Computed properties of Nb2OC (Imm2)

This crystal was built from Nb2SC (Imm2; itself made from NbP by substitution) by replacing S by O.

How was it computed?
We optimised the atoms and lattice with plane-wave PBEsol, keeping the symmetry. We then ran r2SCAN on the result. For comparison we relaxed it with the machine-learned potential SevenNet-0.

Computing times, on virtual CPUs of a shared Intel Xeon (Granite Rapids) server
Method | k-points | One run
PBEsol | 13×13×13 | 1.8 min on 1 CPU
r2SCAN | 13×13×13 | 1.9 min on 1 CPU
SevenNet-0 | n/a | under 1 s on 1 CPU
One run is the wall time to compute the 4-atom cell from scratch, at fixed geometry with those k-points, plus any analysis of its bands, orbitals and charges, which differs between methods.

The formation energy's elemental references include diamond-cubic C.

Where are the atoms?
The crystal is orthorhombic, Imm2 (No. 44), with a = 2.922 Å, b = 2.936 Å, c = 10.301 Å. Its sites are C 2b (0, 1/2, 0.1651); O 2a (0, 0, 0.9197); Nb 2a (0, 0, 0.5029), 2b (1/2, 0, 0.2471).

What does the calculation predict?
Property | PBEsol | SevenNet-0 | r2SCAN
Band gap (eV) | 0.00 | n/a | 0.15
Formation energy (eV/atom) | −1.190 | −0.939 | n/a
Volume per atom (Å³) | 11.05 | 11.49 | n/a
Bulk modulus (GPa) | n/a | 254 | n/a

It has no band gap in PBEsol.

What is known of its stability?
At 0 K, SevenNet-0 finds no imaginary vibration in a supercell of 32 atoms.